Relaxed structures: CdGeAs2

In CdGeAs2, one Ge atom in 8 was replaced by Mg, Ag or Pt. All runs used one cell of 32 atoms, in which the atoms and the lattice relaxed.

Mg substituting for Ge in CdGeAs2 (I-42d), 1 in 8, relaxed in r2SCAN:
{"group": "I-4", "cell": {"a": 8.405, "c": 23.101}, "sites": [["As", "8g", 0.0114, 0.2445, 0.0579], ["As", "8g", 0.0139, 0.7369, 0.312], ["As", "8g", 0.0147, 0.2306, 0.565], ["As", "8g", 0.0174, 0.7423, 0.8181], ["Cd", "4e", 0, 0, 0.2469], ["Cd", "4f", 0, 0.5, 0.5079], ["Cd", "8g", 0.2433, 0.7503, 0.1247], ["Ge", "2a", 0, 0, 0], ["Ge", "2b", 0, 0, 0.5], ["Ge", "2c", 0, 0.5, 0.25], ["Ge", "8g", 0.2406, 0.252, 0.1235], ["Mg", "2d", 0, 0.5, 0.75]]}

Mg substituting for Ge in CdGeAs2 (I-42d), 1 in 8, relaxed in PBEsol:
{"group": "I-4", "cell": {"a": 8.351, "c": 23.094}, "sites": [["As", "8g", 0.0102, 0.2467, 0.0577], ["As", "8g", 0.0124, 0.7388, 0.3119], ["As", "8g", 0.0128, 0.2316, 0.5654], ["As", "8g", 0.0151, 0.7437, 0.8181], ["Cd", "4e", 0, 0, 0.2469], ["Cd", "4f", 0, 0.5, 0.5085], ["Cd", "8g", 0.2423, 0.7493, 0.1246], ["Ge", "2a", 0, 0, 0], ["Ge", "2b", 0, 0, 0.5], ["Ge", "2c", 0, 0.5, 0.25], ["Ge", "8g", 0.2406, 0.2521, 0.1236], ["Mg", "2d", 0, 0.5, 0.75]]}

Ag substituting for Ge in CdGeAs2 (I-42d), 1 in 8, relaxed in r2SCAN:
{"group": "I-4", "cell": {"a": 8.429, "c": 22.877}, "sites": [["Ag", "2d", 0, 0.5, 0.75], ["As", "8g", 0.0115, 0.2418, 0.0592], ["As", "8g", 0.0146, 0.7388, 0.8164], ["As", "8g", 0.0152, 0.7374, 0.3118], ["As", "8g", 0.0152, 0.2321, 0.5643], ["Cd", "4e", 0, 0, 0.2465], ["Cd", "4f", 0, 0.5, 0.5057], ["Cd", "8g", 0.2461, 0.7479, 0.1248], ["Ge", "2a", 0, 0, 0], ["Ge", "2b", 0, 0, 0.5], ["Ge", "2c", 0, 0.5, 0.25], ["Ge", "8g", 0.2433, 0.2496, 0.1241]]}

Ag substituting for Ge in CdGeAs2 (I-42d), 1 in 8, relaxed in PBEsol:
{"group": "I-4", "cell": {"a": 8.377, "c": 22.828}, "sites": [["Ag", "2d", 0, 0.5, 0.75], ["As", "8g", 0.011, 0.2434, 0.0594], ["As", "8g", 0.0116, 0.738, 0.8157], ["As", "8g", 0.0129, 0.2338, 0.5645], ["As", "8g", 0.0141, 0.7395, 0.3116], ["Cd", "4e", 0, 0, 0.2461], ["Cd", "4f", 0, 0.5, 0.5057], ["Cd", "8g", 0.2449, 0.7471, 0.1248], ["Ge", "2a", 0, 0, 0], ["Ge", "2b", 0, 0, 0.5], ["Ge", "2c", 0, 0.5, 0.25], ["Ge", "8g", 0.2441, 0.2486, 0.1245]]}

Pt substituting for Ge in CdGeAs2 (I-42d), 1 in 8, relaxed in r2SCAN:
{"group": "I-4", "cell": {"a": 8.478, "c": 22.458}, "sites": [["As", "8g", 0.0126, 0.2366, 0.062], ["As", "8g", 0.013, 0.7324, 0.8106], ["As", "8g", 0.0144, 0.7366, 0.312], ["As", "8g", 0.0162, 0.2354, 0.5633], ["Cd", "4e", 0, 0, 0.2482], ["Cd", "4f", 0, 0.5, 0.5012], ["Cd", "8g", 0.2496, 0.7501, 0.6251], ["Ge", "2a", 0, 0, 0], ["Ge", "2b", 0, 0, 0.5], ["Ge", "2c", 0, 0.5, 0.25], ["Ge", "8g", 0.2475, 0.2478, 0.126], ["Pt", "2d", 0, 0.5, 0.75]]}

Pt substituting for Ge in CdGeAs2 (I-42d), 1 in 8, relaxed in PBEsol:
{"group": "I-4", "cell": {"a": 8.425, "c": 22.47}, "sites": [["As", "8g", 0.0093, 0.732, 0.8108], ["As", "8g", 0.012, 0.2384, 0.062], ["As", "8g", 0.0137, 0.7389, 0.3117], ["As", "8g", 0.014, 0.2371, 0.5634], ["Cd", "4e", 0, 0, 0.2475], ["Cd", "4f", 0, 0.5, 0.5014], ["Cd", "8g", 0.2479, 0.2508, 0.3752], ["Ge", "2a", 0, 0, 0], ["Ge", "2b", 0, 0, 0.5], ["Ge", "2c", 0, 0.5, 0.25], ["Ge", "8g", 0.2466, 0.7518, 0.8738], ["Pt", "2d", 0, 0.5, 0.75]]}

Pt substituting for Ge in CdGeAs2 (I-42d), 1 in 8, relaxed in HSE06:
{"group": "I-4", "cell": {"a": 8.471, "c": 22.568}, "sites": [["As", "8g", 0.0136, 0.2362, 0.0621], ["As", "8g", 0.0137, 0.7325, 0.8104], ["As", "8g", 0.0143, 0.7357, 0.3122], ["As", "8g", 0.0159, 0.2353, 0.5633], ["Cd", "4e", 0, 0, 0.2494], ["Cd", "4f", 0, 0.5, 0.5011], ["Cd", "8g", 0.2495, 0.25, 0.875], ["Ge", "2a", 0, 0, 0], ["Ge", "2b", 0, 0, 0.5], ["Ge", "2c", 0, 0.5, 0.25], ["Ge", "8g", 0.248, 0.2481, 0.126], ["Pt", "2d", 0, 0.5, 0.75]]}
